Relaxed structures: AuAlS2

In AuAlS2, every Al atom was replaced by Ga or In. Each began in the structure of AuAlS2, and the atoms and the lattice relaxed within its symmetry.

AuAlS2 (P42/m), relaxed in PBEsol+D3(BJ) (GPAW):
{"group": "P4_2/m", "cell": {"a": 5.488, "c": 5.989}, "sites": [["Al", "2e", 0, 0, 0.25], ["Au", "2c", 0, 0.5, 0], ["S", "4j", 0.173, 0.7338, 0.5]]}

AuGaS2 (P42/m), relaxed in PBEsol (Quantum ESPRESSO):
{"group": "P4_2/m", "cell": {"a": 5.994, "c": 6.129}, "sites": [["Au", "2c", 0, 0.5, 0], ["Ga", "2e", 0, 0, 0.25], ["S", "4j", 0.188, 0.7787, 0.5]]}

AuGaS2 (P42/m), relaxed in PBEsol+D3(BJ) (GPAW) (doubtful: it relaxed to a cell whose proportions differ from the given one's by over 8%):
{"group": "P4_2/m", "cell": {"a": 5.555, "c": 6.139}, "sites": [["Au", "2c", 0, 0.5, 0], ["Ga", "2e", 0, 0, 0.25], ["S", "4j", 0.1778, 0.7379, 0.5]]}

AuInS2 (P42/m), relaxed in PBEsol (Quantum ESPRESSO) (doubtful: two programs disagree under PBEsol):
{"group": "P4_2/m", "cell": {"a": 5.81, "c": 6.784}, "sites": [["Au", "2c", 0, 0.5, 0], ["In", "2e", 0, 0, 0.25], ["S", "4j", 0.1961, 0.7475, 0.5]]}

AuGaS2 (P42/m), held on the lattice of AuAlS2, relaxed in r2SCAN (VASP):
{"group": "P4_2/m", "cell": {"a": 5.958, "c": 6.025}, "sites": [["Au", "2c", 0, 0.5, 0], ["Ga", "2e", 0, 0, 0.25], ["S", "4j", 0.1868, 0.7732, 0.5]]}

AuGaS2 (P42/m), held on the lattice of AuAlS2, relaxed in PBEsol (Quantum ESPRESSO):
{"group": "P4_2/m", "cell": {"a": 5.763, "c": 6.036}, "sites": [["Au", "2c", 0, 0.5, 0], ["Ga", "2e", 0, 0, 0.25], ["S", "4j", 0.1838, 0.7576, 0.5]]}
